Relaxed structures: Ge4S5Se3

Shear strain was applied to Ge4S5Se3 between [1-100] and [0001]. The strain is the decrease of the right angle between them, in hundredths of a radian. Only the atoms relaxed in the strained cells.

Ge4S5Se3 (P3m1), +1.2% shear strain between [1-100] and [0001], relaxed in PBE+D3(BJ) (GPAW):
{"group": "Cm", "cell": {"a": 6.02, "b": 3.475, "c": 23.335, "beta": 90.69}, "sites": [["Ge", "2a", 0.1664, 0.5, 0.7519], ["Ge", "2a", 0.1666, 0.5, 0.4991], ["Ge", "2a", 0.1668, 0.5, 0.2463], ["Ge", "2a", 0.1669, 0.5, 0.0048], ["S", "2a", 0.3353, 0, 0.811], ["S", "2a", 0.3356, 0, 0.0641], ["S", "2a", 0.3357, 0, 0.3057], ["S", "2a", 0.4975, 0.5, 0.6926], ["S", "2a", 0.498, 0.5, 0.1874], ["Se", "2a", 0.3356, 0, 0.5657], ["Se", "2a", 0.4975, 0.5, 0.4326], ["Se", "2a", 0.498, 0.5, 0.9388]]}

Ge4S5Se3 (P3m1), +2.4% shear strain between [1-100] and [0001], relaxed in PBE+D3(BJ) (GPAW):
{"group": "Cm", "cell": {"a": 6.02, "b": 3.475, "c": 23.336, "beta": 91.38}, "sites": [["Ge", "2a", 0.1662, 0.5, 0.0048], ["Ge", "2a", 0.1665, 0.5, 0.4991], ["Ge", "2a", 0.1666, 0.5, 0.7519], ["Ge", "2a", 0.1673, 0.5, 0.2463], ["S", "2a", 0.3371, 0, 0.0641], ["S", "2a", 0.3377, 0, 0.811], ["S", "2a", 0.3384, 0, 0.3056], ["S", "2a", 0.4955, 0.5, 0.6926], ["S", "2a", 0.4964, 0.5, 0.1873], ["Se", "2a", 0.3381, 0, 0.5657], ["Se", "2a", 0.495, 0.5, 0.9388], ["Se", "2a", 0.4951, 0.5, 0.4326]]}

Ge4S5Se3 (P3m1), +3.6% shear strain between [1-100] and [0001], relaxed in PBE+D3(BJ) (GPAW):
{"group": "Cm", "cell": {"a": 6.021, "b": 3.475, "c": 23.338, "beta": 92.06}, "sites": [["Ge", "2a", 0.1658, 0.5, 0.0048], ["Ge", "2a", 0.1665, 0.5, 0.4991], ["Ge", "2a", 0.1668, 0.5, 0.7519], ["Ge", "2a", 0.1677, 0.5, 0.2463], ["S", "2a", 0.3388, 0, 0.0641], ["S", "2a", 0.3401, 0, 0.811], ["S", "2a", 0.3412, 0, 0.3057], ["S", "2a", 0.4933, 0.5, 0.6926], ["S", "2a", 0.4946, 0.5, 0.1874], ["Se", "2a", 0.3406, 0, 0.5657], ["Se", "2a", 0.4922, 0.5, 0.9388], ["Se", "2a", 0.4926, 0.5, 0.4325]]}
